Relaxed structures: SrZrSi2O7

In SrZrSi2O7, every Sr atom was replaced by Ca or Ba. Each began in the structure of SrZrSi2O7, and the atoms and the lattice relaxed within its symmetry.

CaZrSi2O7 (C2), relaxed in r2SCAN+D3(BJ):
{"group": "C2", "cell": {"a": 6.84, "b": 8.644, "c": 4.678, "beta": 101.44}, "sites": [["Ca", "2a", 0, 0.988, 0], ["O", "2b", 0, 0.2209, 0.5], ["O", "4c", 0.1244, 0.7806, 0.2793], ["O", "4c", 0.1919, 0.4343, 0.2365], ["O", "4c", 0.2346, 0.6329, 0.786], ["Si", "4c", 0.2136, 0.2731, 0.4193], ["Zr", "2a", 0, 0.5954, 0]]}

BaZrSi2O7 (C2), relaxed in PBEsol:
{"group": "C2", "cell": {"a": 7.176, "b": 8.837, "c": 4.708, "beta": 99.04}, "sites": [["Ba", "2a", 0, 0.0017, 0], ["O", "2b", 0, 0.2046, 0.5], ["O", "4c", 0.1449, 0.7722, 0.2729], ["O", "4c", 0.1653, 0.4318, 0.2511], ["O", "4c", 0.2124, 0.6456, 0.774], ["Si", "4c", 0.2076, 0.2727, 0.4304], ["Zr", "2a", 0, 0.5951, 0]]}

BaZrSi2O7 (C2), relaxed in r2SCAN+D3(BJ):
{"group": "C2", "cell": {"a": 7.179, "b": 8.808, "c": 4.707, "beta": 98.7}, "sites": [["Ba", "2a", 0, 0.0034, 0], ["O", "2b", 0, 0.2045, 0.5], ["O", "4c", 0.1486, 0.7727, 0.2715], ["O", "4c", 0.1648, 0.4307, 0.253], ["O", "4c", 0.2105, 0.6459, 0.7689], ["Si", "4c", 0.2072, 0.2725, 0.4326], ["Zr", "2a", 0, 0.5946, 0]]}

BaZrSi2O7 (C2), held on the lattice of SrZrSi2O7, relaxed in r2SCAN:
{"group": "C2", "cell": {"a": 7.035, "b": 8.759, "c": 4.684, "beta": 100.11}, "sites": [["Ba", "2a", 0, 0.006, 0], ["O", "2b", 0, 0.2041, 0.5], ["O", "4c", 0.1479, 0.7742, 0.2609], ["O", "4c", 0.1698, 0.4305, 0.2535], ["O", "4c", 0.2058, 0.6437, 0.7585], ["Si", "4c", 0.2093, 0.2723, 0.4347], ["Zr", "2a", 0, 0.5946, 0]]}

BaZrSi2O7 (C2), held on the lattice of SrZrSi2O7, relaxed in PBEsol:
{"group": "C2", "cell": {"a": 7.017, "b": 8.746, "c": 4.685, "beta": 100.22}, "sites": [["Ba", "2a", 0, 0.0058, 0], ["O", "2b", 0, 0.2036, 0.5], ["O", "4c", 0.1451, 0.7747, 0.2602], ["O", "4c", 0.1712, 0.4316, 0.2513], ["O", "4c", 0.2062, 0.6423, 0.7601], ["Si", "4c", 0.2103, 0.2725, 0.4341], ["Zr", "2a", 0, 0.5944, 0]]}

BaZrSi2O7 (C2), held on the lattice of SrZrSi2O7, relaxed in r2SCAN+D3(BJ):
{"group": "C2", "cell": {"a": 7.022, "b": 8.719, "c": 4.672, "beta": 99.98}, "sites": [["Ba", "2a", 0, 0.0081, 0], ["O", "2b", 0, 0.2038, 0.5], ["O", "4c", 0.149, 0.7752, 0.2572], ["O", "4c", 0.171, 0.4303, 0.253], ["O", "4c", 0.2038, 0.6424, 0.7537], ["Si", "4c", 0.21, 0.2723, 0.4367], ["Zr", "2a", 0, 0.5941, 0]]}
